HfW2TaO8 (P2/m)

This crystal was built from HfW2TiO8 (P2/m; itself made from TiO2 by substitution) by replacing Ti by Ta.

Method
We optimised the atoms and lattice with plane-wave PBEsol, keeping the symmetry.

Computing times, on virtual CPUs of a shared Intel Xeon (Granite Rapids) server
Method | k-points | One run
PBEsol | 7×11×3 | 1.9 min on 1 CPU
One run is the wall time to compute the 12-atom cell from scratch, at fixed geometry with those k-points, plus any analysis of its bands, orbitals and charges, which differs between methods.

A machine-learned potential finds that this structure, once disturbed, distorts and gains at least 10 meV per atom. The density of states is a broadened average over interpolated bands, and can be 20% or more from the value at the Fermi level itself.

Structure
The crystal is monoclinic, P2/m (No. 10), with a = 4.923 Å, b = 2.869 Å, c = 9.848 Å, β = 90.9°. Its sites are O 2n (0.305, 1/2, 0.354), 2m (0.204, 0, 0.607), 2m (0.224, 0, 0.106), 2n (0.720, 1/2, 0.147); Ta 1b (0, 1/2, 0); Hf 1f (0, 1/2, 1/2); W 2m (0.503, 0, 0.248).

Properties
Method | Formation energy (eV/atom) | Volume per atom (Å³) | Density of states within 0.4 eV of E_F (states/eV per atom)
PBEsol | −2.385 | 11.59 | 0.48

It has no band gap in PBEsol. The machine-learned potential MACE-MPA-0 has no result, as it relaxes the crystal to another structure.